Relaxed structures: InAl2As3

Biaxial strain was applied to InAl2As3 in the (0001) plane. Positive strain is tensile. Indices refer to the conventional cell of the ordered crystal (P3m1). On the cubic axes of the simpler crystal in which Al and In aren't told apart, (0001) is of the type {111}. The atoms and the rest of the lattice relaxed, so that the only stress is the imposed one.

InAl2As3 (P3m1), relaxed in revPBE+D3(BJ) (SIESTA):
{"group": "P3m1", "cell": {"a": 4.107, "c": 10.097}, "sites": [["Al", "1b", "1/3", "2/3", 0.6589], ["Al", "1c", "2/3", "1/3", 0.3398], ["As", "1a", 0, 0, 0.2647], ["As", "1b", "1/3", "2/3", 0.9004], ["As", "1c", "2/3", "1/3", 0.5835], ["In", "1a", 0, 0, 0.0029]]}

InAl2As3 (P3m1), -1% biaxial strain in the (0001) plane, relaxed in r2SCAN (VASP):
{"group": "P3m1", "cell": {"a": 4.071, "c": 10.147}, "sites": [["Al", "1b", "1/3", "2/3", 0.6607], ["Al", "1c", "2/3", "1/3", 0.34], ["As", "1a", 0, 0, 0.2627], ["As", "1b", "1/3", "2/3", 0.901], ["As", "1c", "2/3", "1/3", 0.5826], ["In", "1a", 0, 0, 0.003]]}

InAl2As3 (P3m1), -1% biaxial strain in the (0001) plane, relaxed in PBEsol (GPAW):
{"group": "P3m1", "cell": {"a": 4.069, "c": 10.133}, "sites": [["Al", "1b", "1/3", "2/3", 0.6609], ["Al", "1c", "2/3", "1/3", 0.3394], ["As", "1a", 0, 0, 0.2618], ["As", "1b", "1/3", "2/3", 0.9021], ["As", "1c", "2/3", "1/3", 0.5827], ["In", "1a", 0, 0, 0.003]]}

InAl2As3 (P3m1), -1% biaxial strain in the (0001) plane, relaxed in revPBE+D3(BJ) (SIESTA):
{"group": "P3m1", "cell": {"a": 4.066, "c": 10.155}, "sites": [["Al", "1b", "1/3", "2/3", 0.6596], ["Al", "1c", "2/3", "1/3", 0.3406], ["As", "1a", 0, 0, 0.2639], ["As", "1b", "1/3", "2/3", 0.8993], ["As", "1c", "2/3", "1/3", 0.5826], ["In", "1a", 0, 0, 0.004]]}

InAl2As3 (P3m1), -2% biaxial strain in the (0001) plane, relaxed in r2SCAN (VASP):
{"group": "P3m1", "cell": {"a": 4.03, "c": 10.201}, "sites": [["Al", "1b", "1/3", "2/3", 0.6613], ["Al", "1c", "2/3", "1/3", 0.3407], ["As", "1a", 0, 0, 0.262], ["As", "1b", "1/3", "2/3", 0.9001], ["As", "1c", "2/3", "1/3", 0.5818], ["In", "1a", 0, 0, 0.0041]]}

InAl2As3 (P3m1), -2% biaxial strain in the (0001) plane, relaxed in PBEsol (GPAW):
{"group": "P3m1", "cell": {"a": 4.028, "c": 10.193}, "sites": [["Al", "1b", "1/3", "2/3", 0.6616], ["Al", "1c", "2/3", "1/3", 0.3402], ["As", "1a", 0, 0, 0.261], ["As", "1b", "1/3", "2/3", 0.9012], ["As", "1c", "2/3", "1/3", 0.5818], ["In", "1a", 0, 0, 0.0042]]}

InAl2As3 (P3m1), -2% biaxial strain in the (0001) plane, relaxed in revPBE+D3(BJ) (SIESTA):
{"group": "P3m1", "cell": {"a": 4.025, "c": 10.214}, "sites": [["Al", "1b", "1/3", "2/3", 0.6603], ["Al", "1c", "2/3", "1/3", 0.3414], ["As", "1a", 0, 0, 0.2631], ["As", "1b", "1/3", "2/3", 0.8983], ["As", "1c", "2/3", "1/3", 0.5817], ["In", "1a", 0, 0, 0.0052]]}

InAl2As3 (P3m1), -3% biaxial strain in the (0001) plane, relaxed in r2SCAN (VASP):
{"group": "P3m1", "cell": {"a": 3.989, "c": 10.257}, "sites": [["Al", "1b", "1/3", "2/3", 0.6619], ["Al", "1c", "2/3", "1/3", 0.3414], ["As", "1a", 0, 0, 0.2613], ["As", "1b", "1/3", "2/3", 0.8991], ["As", "1c", "2/3", "1/3", 0.581], ["In", "1a", 0, 0, 0.0053]]}

InAl2As3 (P3m1), -3% biaxial strain in the (0001) plane, relaxed in PBEsol (GPAW):
{"group": "P3m1", "cell": {"a": 3.987, "c": 10.255}, "sites": [["Al", "1b", "1/3", "2/3", 0.6623], ["Al", "1c", "2/3", "1/3", 0.341], ["As", "1a", 0, 0, 0.2602], ["As", "1b", "1/3", "2/3", 0.9002], ["As", "1c", "2/3", "1/3", 0.5809], ["In", "1a", 0, 0, 0.0054]]}

InAl2As3 (P3m1), -3% biaxial strain in the (0001) plane, relaxed in revPBE+D3(BJ) (SIESTA):
{"group": "P3m1", "cell": {"a": 3.984, "c": 10.273}, "sites": [["Al", "1b", "1/3", "2/3", 0.6611], ["Al", "1c", "2/3", "1/3", 0.3422], ["As", "1a", 0, 0, 0.2623], ["As", "1b", "1/3", "2/3", 0.8973], ["As", "1c", "2/3", "1/3", 0.5807], ["In", "1a", 0, 0, 0.0064]]}

InAl2As3 (P3m1), -3% biaxial strain in the (0001) plane, other dimensions held, relaxed in r2SCAN (VASP):
{"group": "P3m1", "cell": {"a": 3.989, "c": 10.095}, "sites": [["Al", "1b", "1/3", "2/3", 0.661], ["Al", "1c", "2/3", "1/3", 0.3407], ["As", "1a", 0, 0, 0.2622], ["As", "1b", "1/3", "2/3", 0.8997], ["As", "1c", "2/3", "1/3", 0.5817], ["In", "1a", 0, 0, 0.0047]]}

InAl2As3 (P3m1), -3% biaxial strain in the (0001) plane, other dimensions held, relaxed in PBEsol (GPAW):
{"group": "P3m1", "cell": {"a": 3.987, "c": 10.075}, "sites": [["Al", "1b", "1/3", "2/3", 0.6612], ["Al", "1c", "2/3", "1/3", 0.3401], ["As", "1a", 0, 0, 0.2613], ["As", "1b", "1/3", "2/3", 0.9007], ["As", "1c", "2/3", "1/3", 0.5818], ["In", "1a", 0, 0, 0.0047]]}

InAl2As3 (P3m1), -3% biaxial strain in the (0001) plane, other dimensions held, relaxed in revPBE+D3(BJ) (SIESTA):
{"group": "P3m1", "cell": {"a": 3.984, "c": 10.097}, "sites": [["Al", "1b", "1/3", "2/3", 0.6599], ["Al", "1c", "2/3", "1/3", 0.3413], ["As", "1a", 0, 0, 0.2634], ["As", "1b", "1/3", "2/3", 0.8979], ["As", "1c", "2/3", "1/3", 0.5816], ["In", "1a", 0, 0, 0.0058]]}
